Crystal record: Tl2Co2B2O7 (P-31c)

The starting structure is that of Na2Al2B2O7 (P-31c), with Al replaced by Co, and Na replaced by Tl.

Method
VASP relaxed the atoms and the lattice in PBE+U, with PBE PAW potentials (B, O, Co, Tl_d), a 520 eV cutoff, Gaussian smearing of 0.05 eV, U = 3.32 eV on Co d and 5×5×2 k-points along the computed cell's own vectors. r2SCAN was run once at that geometry, with no U, from the same starting spins. The spins are collinear and spin–orbit coupling is left out, so no moment has an orbital part. An atom's moment is the part within a sphere round it, so the atoms' moments needn't add up to the cell's. In a test, such moments on V to Ni lay typically 0.2 to 0.4 μB from measured ordered moments. In a test, a search of spin orders like the one below ended with antiparallel spins for three in four known antiferromagnets, and with parallel ones for seven in eight ferromagnets.

Computing times, on virtual CPUs of a shared server
Method | k-points | Work | Runs | Total CPU time
PBE+U (VASP) | 5×5×2 | 1 cell of 26 atoms, relaxed | 12 | 5.1 h
r2SCAN (VASP) | 5×5×2 | 1 cell of 26 atoms, fixed geometry | 1 | 4.7 h
A total includes any relaxation, mostly from another method's geometry, and further runs for band edges, spin states, other properties or references, whose cells and meshes can differ.

The PBE+U formation energy is against the pure elements, each relaxed by the same method but with no U on Co. It includes the fitted corrections of Wang et al. (2021) that the Materials Project uses: −0.687 eV for each O and −1.638 eV for each Co. In a test on known compounds, such values lay typically 0.05 eV per atom from measured enthalpies, and over 0.18 in one case of ten. It doesn't show whether the crystal is stable against other compounds.

Structure
The crystal is trigonal (P-31c). Its 26-atom cell in POSCAR format:
Tl2Co2B2O7
1.0
5.0284 0 0
-2.5142 4.3547 0
0 0 16.3097
B O Co Tl
4 14 4 4
Direct
0.6667 0.3333 0.9149
0.3333 0.6667 0.4149
0.3333 0.6667 0.0851
0.6667 0.3333 0.5851
0.9421 0.6099 0.9141
0.3901 0.0579 0.5859
0.9421 0.3322 0.5859
0.3322 0.3901 0.4141
0.0579 0.6678 0.4141
0.6678 0.0579 0.9141
0.6099 0.6678 0.0859
0.0579 0.3901 0.0859
0.3322 0.9421 0.0859
0.6678 0.6099 0.5859
0.3901 0.3322 0.9141
0.6099 0.9421 0.4141
0.6667 0.3333 0.25
0.3333 0.6667 0.75
0.3333 0.6667 0.6353
0.6667 0.3333 0.1353
0.3333 0.6667 0.8647
0.6667 0.3333 0.3647
0 0 0.25
0 0 0.5
0 0 0
0 0 0.75

Spin moments in μB, in the same order of atoms:
PBE+U: −0.01 −0.01 0.01 0.01 −0.04 0.04 0.04 −0.04 −0.04 −0.04 0.04 0.04 0.04 0.04 −0.04 −0.04 0.00 0.00 2.65 2.65 −2.65 −2.65 0.00 0.00 0.00 0.00
r2SCAN: −0.01 −0.01 0.01 0.01 −0.05 0.05 0.05 −0.05 −0.05 −0.05 0.05 0.05 0.05 0.05 −0.05 −0.05 0.00 0.00 2.58 2.58 −2.58 −2.58 0.00 0.00 0.00 0.00

Results
Net spin moment of the 26-atom cell: PBE+U gives 0.00 μB, r2SCAN gives 0.00 μB
Formation energy: PBE+U gives −1.818 eV/atom
Volume: PBE+U gives 13.74 Å³ per atom

In PBE+U the state given has antiparallel spins that cancel, and a gap at the computed k-points. Its spins started with sizes of 0.6 μB on Co. The crystal was first relaxed from a start with parallel spins, and two other patterns of signs were then tried at that geometry. The lower lay 31 meV per atom of Co below the first state, so it was relaxed in its turn and is the one given. The first had parallel spins, with a net moment of 12.00 μB for this cell. An order that wasn't tried may lie lower. The relaxation kept the symmetry of the atoms and their starting spins. Any distortions of under 0.02 Å were then averaged out.